Relaxed structures: MgZnAl4O8

In MgZnAl4O8, every Al atom was replaced by Ga or In. Each began in the structure of MgZnAl4O8, and the atoms and the lattice relaxed within its symmetry.

MgZnAl4O8 (Amm2), relaxed in r2SCAN (VASP):
{"group": "Amm2", "cell": {"a": 9.422, "b": 2.775, "c": 9.173}, "sites": [["Al", "4c", 0.1756, 0, 0.634], ["Al", "4c", 0.3213, 0, 0.3662], ["Mg", "2a", 0, 0, 0.8882], ["O", "2a", 0, 0, 0.5476], ["O", "2b", 0.5, 0, 0.4507], ["O", "4c", 0.139, 0, 0.2693], ["O", "4c", 0.2473, 0, 0.9991], ["O", "4c", 0.3573, 0, 0.7319], ["Zn", "2b", 0.5, 0, 0.1126]]}

MgZnGa4O8 (Amm2), relaxed in PBEsol (VASP):
{"group": "Amm2", "cell": {"a": 9.629, "b": 2.886, "c": 9.557}, "sites": [["Ga", "4c", 0.1749, 0, 0.6343], ["Ga", "4c", 0.3227, 0, 0.3662], ["Mg", "2a", 0, 0, 0.8905], ["O", "2a", 0, 0, 0.5407], ["O", "2b", 0.5, 0, 0.4597], ["O", "4c", 0.1359, 0, 0.2735], ["O", "4c", 0.2464, 0, 0.9981], ["O", "4c", 0.3618, 0, 0.7269], ["Zn", "2b", 0.5, 0, 0.1109]]}

MgZnIn4O8 (Amm2), unstable to distortion according to a learned potential, relaxed in PBEsol (VASP):
{"group": "Amm2", "cell": {"a": 10.292, "b": 3.08, "c": 10.317}, "sites": [["In", "4c", 0.1732, 0, 0.6325], ["In", "4c", 0.3256, 0, 0.3676], ["Mg", "2a", 0, 0, 0.8902], ["O", "2a", 0, 0, 0.5228], ["O", "2b", 0.5, 0, 0.48], ["O", "4c", 0.1307, 0, 0.2769], ["O", "4c", 0.2458, 0, 0.9974], ["O", "4c", 0.3683, 0, 0.7232], ["Zn", "2b", 0.5, 0, 0.1119]]}

MgZnGa4O8 (Amm2), held on the lattice of MgZnAl4O8, relaxed in r2SCAN (VASP):
{"group": "Amm2", "cell": {"a": 9.422, "b": 2.775, "c": 9.173}, "sites": [["Ga", "4c", 0.1742, 0, 0.6333], ["Ga", "4c", 0.323, 0, 0.3674], ["Mg", "2a", 0, 0, 0.8859], ["O", "2a", 0, 0, 0.5391], ["O", "2b", 0.5, 0, 0.4589], ["O", "4c", 0.1336, 0, 0.2757], ["O", "4c", 0.2469, 0, 0.9988], ["O", "4c", 0.363, 0, 0.7252], ["Zn", "2b", 0.5, 0, 0.1152]]}

MgZnGa4O8 (Amm2), held on the lattice of MgZnAl4O8, relaxed in PBEsol (VASP):
{"group": "Amm2", "cell": {"a": 9.437, "b": 2.784, "c": 9.199}, "sites": [["Ga", "4c", 0.1741, 0, 0.6337], ["Ga", "4c", 0.3233, 0, 0.3671], ["Mg", "2a", 0, 0, 0.8867], ["O", "2a", 0, 0, 0.5398], ["O", "2b", 0.5, 0, 0.459], ["O", "4c", 0.1338, 0, 0.2761], ["O", "4c", 0.2465, 0, 0.9984], ["O", "4c", 0.3632, 0, 0.7245], ["Zn", "2b", 0.5, 0, 0.1148]]}
